Crystal record: Ag2PdPt5 (Amm2)

Ag2PdPt5 was built from Au (Cmcm) by replacing 37.5% of the Au by Ag in an ordered pattern, then replacing Au by Pt, then replacing 33.3% of the Ag by Pd in an ordered pattern.

The geometry is from PBEsol (our DFT code, 420 eV cutoff) under symmetry constraints. Values from the hybrid HSE06 (our DFT code), the machine-learned potential PET-OMAD-S and r2SCAN-L (VASP) follow a separate relaxation.

Computing times, on virtual CPUs of a shared AMD EPYC server
Method | k-points | One run
PBEsol (our DFT code) | 8×8×8 | 88 s on 1 CPU
r2SCAN-L (VASP) | 8×8×8 | not given
r2SCAN (our DFT code) | 8×8×8 | 97 s on 1 CPU
HSE06 (our DFT code) | 7×7×7 | 82 s on 8 CPUs
PET-OMAD-S | n/a | under 1 s on 1 CPU
One run is the wall time to compute the 8-atom cell from scratch, at fixed geometry with those k-points, plus any analysis of its bands, orbitals and charges, which differs between methods.

HSE06 tends to make a metal's bands too wide and its moments too large, so a GGA is often nearer to measurement. r2SCAN-L is an orbital-free form of r2SCAN, which takes the density's Laplacian in place of the kinetic energy density. The density of states is a broadened average over interpolated bands, and can be 20% or more from the value at the Fermi level itself.

The crystal is orthorhombic, Amm2 (No. 38), with a = 4.607 Å, b = 5.508 Å, c = 9.670 Å. Its sites are Pd 2b (1/2, 0, 0.671); Ag 2b (1/2, 0, 0.174), 2a (0, 0, 0.326); Pt 4e (1/2, 0.258, 0.424), 2a (0, 0, 0.830), 4d (0, 0.258, 0.076).

At 0 K, PBEsol finds no imaginary vibration at the zone centre. In PBEsol it is unstable against its elements.

Property | Method and value
Formation energy (eV/atom) | PBEsol gives 0.047, HSE06 gives 0.020, PET-OMAD-S gives 0.049, r2SCAN-L gives 0.013
Volume per atom (Å³) | PBEsol gives 15.34, HSE06 gives 15.65, PET-OMAD-S gives 15.31, r2SCAN-L gives 16.10
Bulk modulus (GPa) | PBEsol gives 224, PET-OMAD-S gives 210
Density of states within 0.4 eV of E_F (states/eV per atom) | PBEsol gives 1.09, HSE06 gives 0.70, r2SCAN-L gives 1.09
Shear modulus (GPa) | PBEsol gives 64, PET-OMAD-S gives 57
Debye temperature from elasticity (K) | PBEsol gives 257, PET-OMAD-S gives 244

It has no band gap in PBEsol, and the states at the Fermi level are mainly Pt d. It has none in HSE06 either.